Relaxed structures: YAlCl6

Biaxial strain was applied to YAlCl6 in the (001) plane. Positive strain is tensile. Indices refer to the conventional cell of the ordered crystal (C2). The atoms and the rest of the lattice relaxed, so that the only stress is the imposed one.

YAlCl6 (C2), relaxed in rev-vdW-DF2 (VASP):
{"group": "C2", "cell": {"a": 6.397, "b": 11.094, "c": 6.177, "beta": 110.27}, "sites": [["Al", "2a", 0, 0.3318, 0], ["Cl", "4c", 0.2207, 0.3325, 0.7683], ["Cl", "4c", 0.2242, 0.183, 0.2426], ["Cl", "4c", 0.2296, 0.4804, 0.2392], ["Y", "2a", 0, 0.0002, 0]]}

YAlCl6 (C2), relaxed in r2SCAN+D3(BJ) (VASP):
{"group": "C2", "cell": {"a": 6.401, "b": 11.1, "c": 6.186, "beta": 110.21}, "sites": [["Al", "2a", 0, 0.3318, 0], ["Cl", "4c", 0.2194, 0.3332, 0.7699], ["Cl", "4c", 0.2215, 0.1837, 0.2402], ["Cl", "4c", 0.2288, 0.4791, 0.2372], ["Y", "2a", 0, 0, 0]]}

YAlCl6 (C2), -2% biaxial strain in the (001) plane, relaxed in HSE06+D3 (VASP):
{"group": "C2", "cell": {"a": 6.313, "b": 10.94, "c": 6.442, "beta": 109.34}, "sites": [["Al", "2a", 0, 0.3319, 0], ["Cl", "4c", 0.2212, 0.3326, 0.7757], ["Cl", "4c", 0.2224, 0.1835, 0.2303], ["Cl", "4c", 0.2264, 0.48, 0.2283], ["Y", "2a", 0, 0.9996, 0]]}

YAlCl6 (C2), -2% biaxial strain in the (001) plane, relaxed in rev-vdW-DF2 (VASP):
{"group": "C2", "cell": {"a": 6.269, "b": 10.872, "c": 6.21, "beta": 109.73}, "sites": [["Al", "2a", 0, 0.332, 0], ["Cl", "4c", 0.2232, 0.3295, 0.7669], ["Cl", "4c", 0.2268, 0.4834, 0.2397], ["Cl", "4c", 0.2311, 0.183, 0.2425], ["Y", "2a", 0, 0.0001, 0]]}

YAlCl6 (C2), -2% biaxial strain in the (001) plane, relaxed in r2SCAN+D3(BJ) (VASP):
{"group": "C2", "cell": {"a": 6.274, "b": 10.878, "c": 6.218, "beta": 109.67}, "sites": [["Al", "2a", 0, 0.3319, 0], ["Cl", "4c", 0.2221, 0.3301, 0.7686], ["Cl", "4c", 0.2258, 0.4822, 0.2376], ["Cl", "4c", 0.2285, 0.1836, 0.2401], ["Y", "2a", 0, 0, 0]]}

YAlCl6 (C2), -1% biaxial strain in the (001) plane, relaxed in HSE06+D3 (VASP):
{"group": "C2", "cell": {"a": 6.378, "b": 11.052, "c": 6.427, "beta": 109.61}, "sites": [["Al", "2a", 0, 0.3319, 0], ["Cl", "4c", 0.219, 0.1835, 0.2302], ["Cl", "4c", 0.2197, 0.3342, 0.7762], ["Cl", "4c", 0.2279, 0.4785, 0.228], ["Y", "2a", 0, 0.9996, 0]]}

YAlCl6 (C2), -1% biaxial strain in the (001) plane, relaxed in rev-vdW-DF2 (VASP):
{"group": "C2", "cell": {"a": 6.333, "b": 10.983, "c": 6.194, "beta": 110.0}, "sites": [["Al", "2a", 0, 0.3319, 0], ["Cl", "4c", 0.2219, 0.331, 0.7676], ["Cl", "4c", 0.2277, 0.183, 0.2425], ["Cl", "4c", 0.2282, 0.4819, 0.2394], ["Y", "2a", 0, 0.0001, 0]]}

YAlCl6 (C2), -1% biaxial strain in the (001) plane, relaxed in r2SCAN+D3(BJ) (VASP):
{"group": "C2", "cell": {"a": 6.338, "b": 10.989, "c": 6.201, "beta": 109.95}, "sites": [["Al", "2a", 0, 0.3319, 0], ["Cl", "4c", 0.2207, 0.3316, 0.7692], ["Cl", "4c", 0.2251, 0.1837, 0.2402], ["Cl", "4c", 0.2273, 0.4807, 0.2374], ["Y", "2a", 0, 0, 0]]}

YAlCl6 (C2), +1% biaxial strain in the (001) plane, relaxed in HSE06+D3 (VASP):
{"group": "C2", "cell": {"a": 6.507, "b": 11.275, "c": 6.396, "beta": 110.08}, "sites": [["Al", "2a", 0, 0.3318, 0], ["Cl", "4c", 0.212, 0.1835, 0.2301], ["Cl", "4c", 0.2172, 0.3373, 0.7773], ["Cl", "4c", 0.2307, 0.4754, 0.2277], ["Y", "2a", 0, 0.9996, 0]]}

YAlCl6 (C2), +1% biaxial strain in the (001) plane, relaxed in rev-vdW-DF2 (VASP):
{"group": "C2", "cell": {"a": 6.461, "b": 11.205, "c": 6.16, "beta": 110.54}, "sites": [["Al", "2a", 0, 0.3318, 0], ["Cl", "4c", 0.2194, 0.334, 0.769], ["Cl", "4c", 0.2207, 0.183, 0.2428], ["Cl", "4c", 0.2311, 0.4789, 0.239], ["Y", "2a", 0, 0.0002, 0]]}

YAlCl6 (C2), +1% biaxial strain in the (001) plane, relaxed in r2SCAN+D3(BJ) (VASP):
{"group": "C2", "cell": {"a": 6.466, "b": 11.211, "c": 6.17, "beta": 110.48}, "sites": [["Al", "2a", 0, 0.3318, 0], ["Cl", "4c", 0.218, 0.1837, 0.2404], ["Cl", "4c", 0.2181, 0.3347, 0.7705], ["Cl", "4c", 0.2303, 0.4776, 0.2371], ["Y", "2a", 0, 0.0001, 0]]}

YAlCl6 (C2), +2% biaxial strain in the (001) plane, relaxed in HSE06+D3 (VASP):
{"group": "C2", "cell": {"a": 6.571, "b": 11.386, "c": 6.382, "beta": 110.33}, "sites": [["Al", "2a", 0, 0.3318, 0], ["Cl", "4c", 0.2086, 0.1835, 0.2302], ["Cl", "4c", 0.2159, 0.3388, 0.7777], ["Cl", "4c", 0.2321, 0.4739, 0.2276], ["Y", "2a", 0, 0.9996, 0]]}

YAlCl6 (C2), +2% biaxial strain in the (001) plane, relaxed in rev-vdW-DF2 (VASP):
{"group": "C2", "cell": {"a": 6.525, "b": 11.316, "c": 6.143, "beta": 110.82}, "sites": [["Al", "2a", 0, 0.3317, 0], ["Cl", "4c", 0.2172, 0.183, 0.2431], ["Cl", "4c", 0.2181, 0.3355, 0.7696], ["Cl", "4c", 0.2326, 0.4774, 0.239], ["Y", "2a", 0, 0.0002, 0]]}

YAlCl6 (C2), +2% biaxial strain in the (001) plane, relaxed in r2SCAN+D3(BJ) (VASP):
{"group": "C2", "cell": {"a": 6.53, "b": 11.322, "c": 6.154, "beta": 110.72}, "sites": [["Al", "2a", 0, 0.3317, 0], ["Cl", "4c", 0.2145, 0.1837, 0.2406], ["Cl", "4c", 0.2169, 0.3362, 0.7711], ["Cl", "4c", 0.2317, 0.4761, 0.2371], ["Y", "2a", 0, 0.0001, 0]]}

YAlCl6 (C2), +2% biaxial strain in the (001) plane, other dimensions held, relaxed in HSE06+D3 (VASP):
{"group": "C2", "cell": {"a": 6.571, "b": 11.386, "c": 6.425, "beta": 110.19}, "sites": [["Al", "2a", 0, 0.3318, 0], ["Cl", "4c", 0.2081, 0.1835, 0.2284], ["Cl", "4c", 0.2161, 0.339, 0.7788], ["Cl", "4c", 0.2318, 0.4738, 0.226], ["Y", "2a", 0, 0.9996, 0]]}

YAlCl6 (C2), +2% biaxial strain in the (001) plane, other dimensions held, relaxed in rev-vdW-DF2 (VASP):
{"group": "C2", "cell": {"a": 6.525, "b": 11.316, "c": 6.192, "beta": 110.64}, "sites": [["Al", "2a", 0, 0.3318, 0], ["Cl", "4c", 0.2165, 0.183, 0.2409], ["Cl", "4c", 0.2181, 0.3358, 0.7705], ["Cl", "4c", 0.2322, 0.4772, 0.2373], ["Y", "2a", 0, 0.0001, 0]]}

YAlCl6 (C2), +2% biaxial strain in the (001) plane, other dimensions held, relaxed in r2SCAN+D3(BJ) (VASP):
{"group": "C2", "cell": {"a": 6.53, "b": 11.322, "c": 6.201, "beta": 110.59}, "sites": [["Al", "2a", 0, 0.3317, 0], ["Cl", "4c", 0.2139, 0.1837, 0.2385], ["Cl", "4c", 0.2168, 0.3365, 0.772], ["Cl", "4c", 0.2315, 0.4759, 0.2354], ["Y", "2a", 0, 0, 0]]}
